Relaxed structures: LiBaP

Films of LiBaP with (11-20) faces were cut to different thicknesses. Each has the bulk's composition, and bare surfaces. The in-plane lattice was held at the bulk's, and all atoms relaxed.

LiBaP (P63/mmc), relaxed in HSE06 (VASP):
{"group": "P6_3/mmc", "cell": {"a": 4.497, "c": 8.685}, "sites": [["Ba", "2a", 0, 0, 0], ["Li", "2c", "1/3", "2/3", 0.25], ["P", "2d", "1/3", "2/3", 0.75]]}

The (11-20) surface of LiBaP (P63/mmc), 4.5 Å film, relaxed in HSE06 (VASP):
12
Lattice="8.6846 0 0 0 7.7898 0 0 0 15.2472" pbc="T T F"
Li 6.513 0.53 6.396
Li 2.171 7.26 6.396
Ba 0 3.895 6.465
Ba 4.342 3.895 6.465
P 2.171 1.666 7.173
P 6.513 6.124 7.173
P 6.513 2.229 8.074
P 2.171 5.561 8.074
Ba 0 0 8.782
Ba 4.342 0 8.782
Li 2.171 3.365 8.851
Li 6.513 4.425 8.851

The (11-20) surface of LiBaP (P63/mmc), 4.5 Å film, relaxed in PBEsol (VASP):
12
Lattice="8.54 0 0 0 7.7494 0 0 0 15.2472" pbc="T T F"
Li 6.405 0.551 6.37
Li 2.135 7.199 6.37
Ba 0 3.875 6.455
Ba 4.27 3.875 6.455
P 2.135 1.645 7.173
P 6.405 6.104 7.173
P 6.405 2.229 8.074
P 2.135 5.52 8.074
Ba 0 0 8.792
Ba 4.27 0 8.792
Li 2.135 3.324 8.878
Li 6.405 4.425 8.878

The (11-20) surface of LiBaP (P63/mmc), 4.5 Å film, relaxed in r2SCAN (VASP):
12
Lattice="8.723 0 0 0 7.8092 0 0 0 15.2472" pbc="T T F"
Li 6.542 0.528 6.395
Ba 0 3.905 6.448
Ba 4.362 3.905 6.448
Li 2.181 7.281 6.395
P 2.181 1.671 7.177
P 6.542 6.139 7.177
P 6.542 2.234 8.07
P 2.181 5.575 8.07
Ba 0 0 8.799
Ba 4.362 0 8.799
Li 2.181 3.377 8.852
Li 6.542 4.432 8.852

The (11-20) surface of LiBaP (P63/mmc), 6.7 Å film, relaxed in HSE06 (VASP):
18
Lattice="8.6846 0 0 0 7.7898 0 0 0 17.4945" pbc="T T F"
Li 6.513 0.733 6.449
Li 2.171 7.057 6.449
P 2.171 1.593 6.598
Ba 0 3.895 6.573
Ba 4.342 3.895 6.573
P 6.513 6.197 6.598
Ba 0 0 8.747
Ba 4.342 0 8.747
P 6.513 2.511 8.747
Li 2.171 2.65 8.747
Li 6.513 5.14 8.747
P 2.171 5.279 8.747
P 2.171 1.593 10.896
Ba 0 3.895 10.922
Ba 4.342 3.895 10.922
P 6.513 6.197 10.896
Li 6.513 0.733 11.046
Li 2.171 7.057 11.046

The (11-20) surface of LiBaP (P63/mmc), 6.7 Å film, relaxed in PBEsol (VASP):
18
Lattice="8.54 0 0 0 7.7494 0 0 0 17.4945" pbc="T T F"
Li 6.405 0.728 6.372
Li 2.135 7.021 6.372
P 2.135 1.588 6.614
Ba 0 3.875 6.583
Ba 4.27 3.875 6.583
P 6.405 6.162 6.614
Ba 0 0 8.747
Ba 4.27 0 8.747
P 6.405 2.515 8.747
Li 2.135 2.663 8.747
Li 6.405 5.086 8.747
P 2.135 5.235 8.747
P 2.135 1.588 10.88
Ba 0 3.875 10.911
Ba 4.27 3.875 10.911
P 6.405 6.162 10.88
Li 6.405 0.728 11.122
Li 2.135 7.021 11.122

The (11-20) surface of LiBaP (P63/mmc), 6.7 Å film, relaxed in r2SCAN (VASP):
18
Lattice="8.723 0 0 0 7.8092 0 0 0 17.4945" pbc="T T F"
Li 6.542 0.701 6.339
Li 2.181 7.108 6.339
P 2.181 1.606 6.595
Ba 0 3.905 6.564
Ba 4.362 3.905 6.564
P 6.542 6.203 6.595
Ba 0 0 8.747
Ba 4.362 0 8.747
P 6.542 2.525 8.747
Li 2.181 2.679 8.747
Li 6.542 5.131 8.747
P 2.181 5.284 8.747
P 2.181 1.606 10.899
Ba 0 3.905 10.931
Ba 4.362 3.905 10.931
P 6.542 6.203 10.899
Li 6.542 0.701 11.155
Li 2.181 7.108 11.155

The (11-20) surface of LiBaP (P63/mmc), 9.0 Å film, relaxed in HSE06 (VASP):
24
Lattice="8.6846 0 0 0 7.7898 0 0 0 19.7417" pbc="T T F"
Li 6.513 0.793 6.469
Li 2.171 6.997 6.469
Ba 0 3.895 6.56
Ba 4.342 3.895 6.56
P 2.171 1.533 6.767
P 6.513 6.256 6.767
P 6.513 2.507 8.521
P 2.171 5.283 8.521
Ba 0 0 8.695
Ba 4.342 0 8.695
Li 2.171 2.674 8.882
Li 6.513 5.116 8.882
Li 6.513 1.221 10.86
Li 2.171 6.569 10.86
Ba 0 3.895 11.047
Ba 4.342 3.895 11.047
P 2.171 1.388 11.221
P 6.513 6.402 11.221
P 6.513 2.361 12.974
P 2.171 5.428 12.974
Ba 0 0 13.181
Ba 4.342 0 13.181
Li 2.171 3.102 13.273
Li 6.513 4.688 13.273

The (11-20) surface of LiBaP (P63/mmc), 9.0 Å film, relaxed in PBEsol (VASP):
24
Lattice="8.54 0 0 0 7.7494 0 0 0 19.7417" pbc="T T F"
Li 6.405 0.815 6.456
Li 2.135 6.934 6.456
Ba 0 3.875 6.568
Ba 4.27 3.875 6.568
P 2.135 1.521 6.792
P 6.405 6.229 6.792
P 6.405 2.503 8.527
P 2.135 5.246 8.527
Ba 0 0 8.7
Ba 4.27 0 8.7
Li 2.135 2.676 8.897
Li 6.405 5.074 8.897
Li 6.405 1.199 10.845
Li 2.135 6.551 10.845
Ba 0 3.875 11.041
Ba 4.27 3.875 11.041
P 2.135 1.372 11.215
P 6.405 6.378 11.215
P 6.405 2.354 12.95
P 2.135 5.395 12.95
Ba 0 0 13.174
Ba 4.27 0 13.174
Li 2.135 3.059 13.285
Li 6.405 4.69 13.285

The (11-20) surface of LiBaP (P63/mmc), 9.0 Å film, relaxed in r2SCAN (VASP):
24
Lattice="8.723 0 0 0 7.8092 0 0 0 19.7417" pbc="T T F"
Li 6.542 0.809 6.477
Ba 0 3.905 6.531
Ba 4.362 3.905 6.531
Li 2.181 7 6.477
P 2.181 1.533 6.772
P 6.542 6.276 6.772
P 6.542 2.511 8.516
P 2.181 5.298 8.516
Ba 0 0 8.698
Ba 4.362 0 8.698
Li 2.181 2.718 8.873
Li 6.542 5.091 8.873
Li 6.542 1.187 10.869
Li 2.181 6.623 10.869
Ba 0 3.905 11.044
Ba 4.362 3.905 11.044
P 2.181 1.393 11.226
P 6.542 6.416 11.226
P 6.542 2.372 12.969
P 2.181 5.438 12.969
Ba 0 0 13.211
Ba 4.362 0 13.211
Li 2.181 3.096 13.265
Li 6.542 4.713 13.265

The (11-20) surface of LiBaP (P63/mmc), 11.2 Å film, relaxed in HSE06 (VASP):
30
Lattice="8.6846 0 0 0 7.7898 0 0 0 21.9889" pbc="T T F"
Li 6.513 0.776 6.43
Li 2.171 7.013 6.43
Ba 0 3.895 6.559
Ba 4.342 3.895 6.559
P 2.171 1.552 6.659
P 6.513 6.238 6.659
P 6.513 2.542 8.627
P 2.171 5.248 8.627
Ba 0 0 8.691
Ba 4.342 0 8.691
Li 2.171 2.629 8.803
Li 6.513 5.161 8.803
Li 6.513 1.189 10.994
P 2.171 1.362 10.994
Ba 0 3.895 10.994
Ba 4.342 3.895 10.994
P 6.513 6.428 10.994
Li 2.171 6.6 10.994
Li 2.171 2.629 13.186
Li 6.513 5.161 13.186
Ba 0 0 13.298
Ba 4.342 0 13.298
P 6.513 2.542 13.362
P 2.171 5.248 13.362
P 2.171 1.552 15.33
P 6.513 6.238 15.33
Ba 0 3.895 15.43
Ba 4.342 3.895 15.43
Li 6.513 0.776 15.559
Li 2.171 7.013 15.559

The (11-20) surface of LiBaP (P63/mmc), 11.2 Å film, relaxed in PBEsol (VASP):
30
Lattice="8.54 0 0 0 7.7494 0 0 0 21.9889" pbc="T T F"
Li 6.405 0.794 6.431
Li 2.135 6.955 6.431
Ba 0 3.875 6.583
Ba 4.27 3.875 6.583
P 2.135 1.54 6.696
P 6.405 6.21 6.696
P 6.405 2.54 8.643
P 2.135 5.209 8.643
Ba 0 0 8.708
Ba 4.27 0 8.708
Li 2.135 2.625 8.829
Li 6.405 5.124 8.829
Li 6.405 1.202 10.994
P 2.135 1.347 10.994
Ba 0 3.875 10.994
Ba 4.27 3.875 10.994
P 6.405 6.403 10.994
Li 2.135 6.547 10.994
Li 2.135 2.625 13.16
Li 6.405 5.124 13.16
Ba 0 0 13.281
Ba 4.27 0 13.281
P 6.405 2.54 13.346
P 2.135 5.209 13.346
P 2.135 1.54 15.293
P 6.405 6.21 15.293
Ba 0 3.875 15.406
Ba 4.27 3.875 15.406
Li 6.405 0.794 15.558
Li 2.135 6.955 15.558

The (11-20) surface of LiBaP (P63/mmc), 11.2 Å film, relaxed in r2SCAN (VASP):
30
Lattice="8.723 0 0 0 7.8092 0 0 0 21.9889" pbc="T T F"
Li 6.542 0.777 6.436
Li 2.181 7.032 6.436
Ba 0 3.905 6.539
Ba 4.362 3.905 6.539
P 2.181 1.556 6.663
P 6.542 6.253 6.663
P 6.542 2.548 8.626
P 2.181 5.261 8.626
Ba 0 0 8.69
Ba 4.362 0 8.69
Li 2.181 2.651 8.805
Li 6.542 5.158 8.805
Li 6.542 1.188 10.994
P 2.181 1.367 10.994
Ba 0 3.905 10.994
Ba 4.362 3.905 10.994
P 6.542 6.442 10.994
Li 2.181 6.622 10.994
Li 2.181 2.651 13.184
Li 6.542 5.158 13.184
Ba 0 0 13.299
Ba 4.362 0 13.299
P 6.542 2.548 13.363
P 2.181 5.261 13.363
P 2.181 1.556 15.326
P 6.542 6.253 15.326
Ba 0 3.905 15.45
Ba 4.362 3.905 15.45
Li 6.542 0.777 15.553
Li 2.181 7.032 15.553
